Relaxed structures: NbMoSe4

In NbMoSe4, one Mo atom in 4 was replaced by Cr, Fe or W. All runs used one cell of 24 atoms, in which the atoms and the lattice relaxed.

Cr substituting for Mo in NbMoSe4 (P-6m2), 1 in 4, relaxed in rev-vdW-DF2 (VASP) (doubtful):
{"group": "P-6m2", "cell": {"a": 6.733, "c": 12.856}, "sites": [["Cr", "1a", 0, 0, 0], ["Mo", "3j", 0.501, 0.0019, 0], ["Nb", "1f", "2/3", "1/3", 0.5], ["Nb", "3k", 0.1674, 0.3348, 0.5], ["Se", "2g", 0, 0, 0.3675], ["Se", "2i", "2/3", "1/3", 0.1293], ["Se", "6n", 0.1618, 0.3236, 0.125], ["Se", "6n", 0.5, 0.0001, 0.3665]]}

Fe substituting for Mo in NbMoSe4 (P-6m2), 1 in 4, spin-polarized, relaxed in rev-vdW-DF2 (VASP):
{"group": "P-6m2", "cell": {"a": 6.759, "c": 12.73}, "sites": [["Fe", "1a", 0, 0, 0], ["Mo", "3j", 0.5019, 0.0038, 0], ["Nb", "1f", "2/3", "1/3", 0.5], ["Nb", "3k", 0.1696, 0.3392, 0.5], ["Se", "2g", 0, 0, 0.3686], ["Se", "2i", "2/3", "1/3", 0.131], ["Se", "6n", 0.1611, 0.3222, 0.1248], ["Se", "6n", 0.5002, 0.0004, 0.365]]}

W substituting for Mo in NbMoSe4 (P-6m2), 1 in 4, relaxed in rev-vdW-DF2 (VASP):
{"group": "P-6m2", "cell": {"a": 6.751, "c": 12.923}, "sites": [["Mo", "3j", 0.5005, 0.001, 0], ["Nb", "1f", "2/3", "1/3", 0.5], ["Nb", "3k", 0.1666, 0.3333, 0.5], ["Se", "2g", 0, 0, 0.3678], ["Se", "2i", "2/3", "1/3", 0.1279], ["Se", "6n", 0.1666, 0.3332, 0.1278], ["Se", "6n", 0.5, 0, 0.3678], ["W", "1a", 0, 0, 0]]}
